Tetragonal ReMnAl2Sn2 from first principles

The starting structure is that of MnAlGe (P4/nmm), with half of the Mn replaced by Re and Ge replaced by Sn in one ordered arrangement.

The geometry is from PBEsol (Quantum ESPRESSO, 60 Ry cutoff) under symmetry constraints. Values from the machine-learned potential PET-OMat-S follow a separate relaxation.

Computing times, on virtual CPUs of a shared server
Method | k-points | One run
PBEsol (Quantum ESPRESSO) | 9×9×7 | 3.7 min on 8 CPUs
PET-OMat-S | n/a | under 1 s on 1 CPU
One run is the wall time to compute the 6-atom cell from scratch, at fixed geometry with those k-points, plus any analysis of its bands, orbitals and charges, which differs between methods.

The density of states is a broadened average over interpolated bands, and can be 20% or more from the value at the Fermi level itself. The formation energy's elemental references include antiferromagnetic fcc Mn. Bulk ReMnAl2Sn2 was computed with parallel spins. At its relaxed geometry under PBEsol, one antiparallel start ends within 15 meV per magnetic atom, so the true order is left open.

{"space_group": "P-4m2 (No. 115)", "abc_angstrom": [4.194, 4.194, 6.093], "angles": [90, 90, 90], "sites": [["Al", "2g", 0.5, 0, 0.2511], ["Mn", "1a", 0, 0, 0], ["Sn", "2g", 0, 0.5, 0.3], ["Re", "1b", 0.5, 0.5, 0]]}

Property | PBEsol | PET-OMat-S
Formation energy (eV/atom) | −0.025 | −0.016
Spin moment per atom (μB) | 0.45 | n/a
Volume per atom (Å³) | 17.86 | 18.42
Bulk modulus (GPa) | n/a | 102
Density of states at E_F (states/eV per atom) | 0.35 | n/a

It has no band gap in PBEsol, and the states at the Fermi level are mainly Mn d and Re d.

At 0 K, PET-OMat-S finds no imaginary vibration in a supercell of 48 atoms.